Orthorhombic KNi2P4 from first principles

The starting structure is that of BaCu2P4 (Fddd), with Cu replaced by Ni, and Ba replaced by K.

VASP relaxed the atoms and the lattice in PBE, with PBE PAW potentials (P, K_sv, Ni_pv), a 520 eV cutoff, Gaussian smearing of 0.1 eV and 6×6×6 k-points along the computed cell's own vectors. The spins are collinear and spin–orbit coupling is left out, so no moment has an orbital part. An atom's moment is the part within a sphere round it, so the atoms' moments needn't add up to the cell's.

Computing times, on virtual CPUs of a shared server
Method | k-points | Work | Runs | Total CPU time
PBE (VASP) | 6×6×6 | 1 cell of 14 atoms, relaxed | 5 | 6.6 h
A total includes any relaxation, mostly from another method's geometry, and further runs for band edges, spin states, other properties or references, whose cells and meshes can differ.

The PBE formation energy is against the pure elements, each relaxed by the same method, and has no fitted corrections. In a test on known compounds, such values lay typically 0.05 eV per atom from measured enthalpies, and over 0.18 in one case of ten. It doesn't show whether the crystal is stable against other compounds.

Property | Method and value
Net spin moment of the 14-atom cell | PBE gives 0.00 μB
Formation energy | PBE gives −0.404 eV/atom
Volume | PBE gives 17.06 Å³ per atom

In PBE the state given has no atom with a moment of 0.1 μB or more, and no gap or one of under 0.1 eV. Its spins started with sizes of 1.5 μB on Ni. The crystal was first relaxed from a start with parallel spins, and two other patterns of signs were then tried at that geometry. Both ended with much the same moments as the first. An order that wasn't tried may lie lower. The relaxation kept the symmetry of the atoms and their starting spins. Any distortions of under 0.02 Å were then averaged out.

The crystal is orthorhombic (Fddd). Its 14-atom cell in POSCAR format:
KNi2P4
1.0
5.2188 0 0
-2.6094 -4.8093 0
-2.6094 0 -9.5164
P K Ni
8 2 4
Direct
0.197 0.3873 0.8861
0.6891 0.6127 0.8861
0.8265 0.8873 0.3861
0.9235 0.6127 0.1139
0.5596 0.1127 0.3861
0.0609 0.8873 0.6139
0.1904 0.3873 0.1139
0.553 0.1127 0.6139
0.5 0 0
0.25 0.5 0.5
0.6306 0.5 0.2613
0.1194 0 0.2387
0.8694 0.5 0.7387
0.8806 0 0.7613

Spin moments in μB, in the same order of atoms:
PBE: 0.00 0.00 0.00 0.00 0.00 0.00 0.00 0.00 0.00 0.00 0.00 0.00 0.00 0.00